Tetragonal WPd from first principles

WPd was modelled from MnGa (P4/mmm) by replacing Ga by Pd, then replacing Mn by W.

Method
PBE: plane-wave DFT (Quantum ESPRESSO), gave the structure

Computing times, on virtual CPUs of a shared server
Method | k-points | One run
PBE (Quantum ESPRESSO) | 12×12×12 | 2.2 min on 8 CPUs
MS2 (GPAW) | 12×12×12 | not given
One run is the wall time to compute the 4-atom cell from scratch, at fixed geometry with those k-points, plus any analysis of its bands, orbitals and charges, which differs between methods.

The density of states is a broadened average over interpolated bands, and can be 20% or more from the value at the Fermi level itself.

Structure
The crystal is tetragonal, P4/mmm (No. 123), with a = 2.726 Å, c = 4.147 Å. Its sites are W 1d (1/2, 1/2, 1/2); Pd 1a (0, 0, 0).

Properties
Property | PBE
Formation energy (eV/atom) | 0.109
Volume per atom (Å³) | 15.41
Density of states within 0.4 eV of E_F (states/eV per atom) | 0.82

It has no band gap in PBE, and the states at the Fermi level are mainly W d and Pd d. The machine-learned potential MACE-MPA-0 has no result, as it relaxes the parent to another structure.

Stability
At 0 K, local-orbital PBE in the program CP2K finds no imaginary vibration at the zone centre. In PBE it is unstable against its elements.